Crystal record: Sc2SeO (R-3m)

Sc2SeO was modelled from Sc2SeS (R-3m) by replacing S by O.

We optimised the atoms and lattice with plane-wave r2SCAN, keeping the symmetry. For comparison we relaxed it with PBEsol, the machine-learned potential MACE-MPA-0 and the hybrid HSE06.

Computing times, on virtual CPUs of a shared AMD EPYC server
Method | k-points | One run
r2SCAN | 11×11×11 | 36 s on 1 CPU
PBEsol | 11×11×11 | 24 s on 1 CPU
r2SCAN (second run) | 11×11×11 | 42 s on 1 CPU
HSE06 | 9×9×9 | 53 s on 4 CPUs
HISS | 9×9×9 | 36 s on 4 CPUs
MACE-MPA-0 | n/a | under 1 s on 1 CPU
One run is the wall time to compute the 4-atom cell from scratch, at fixed geometry with those k-points, plus any analysis of its bands, orbitals and charges, which differs between methods.

The Fermi velocity is from interpolated bands, which at times puts it 10 to 20% too low. HSE06 tends to make a metal's bands too wide and its moments too large, so a GGA is often nearer to measurement. The density of states is a broadened average over interpolated bands, and can be 20% or more from the value at the Fermi level itself.

The crystal is trigonal (R-3m). Its primitive cell in fractional coordinates:
a, b, c = 3.457, 3.457, 6.252 Å; α, β, γ = 90°, 106.05°, 120°
O 0 0.5 0.5
Sc 0.459 0.2295 0.6885
Sc 0.541 0.7705 0.3115
Se 0 0 0

Property | r2SCAN | PBEsol | MACE-MPA-0 | HSE06
Formation energy (eV/atom) | −2.335 | −2.239 | −2.207 | −2.208
Volume per atom (Å³) | 15.33 | 14.87 | 15.40 | 15.21
Bulk modulus (GPa) | n/a | 125 | 91 | 123
Density of states at E_F (states/eV per atom) | 0.16 | 0.20 | n/a | n/a
Shear modulus (GPa) | n/a | 80 | 54 | 84
Debye temperature from elasticity (K) | n/a | 529 | 437 | 542
Highest phonon at Γ (cm⁻¹) | 361 | 387 | 259 | 354
Mean Fermi velocity (10⁵ m/s) | 2.6 | 2.7 | n/a | n/a

It has no band gap in r2SCAN, and the states at the Fermi level are mainly Sc d.

At 0 K, r2SCAN finds no imaginary vibration at the zone centre.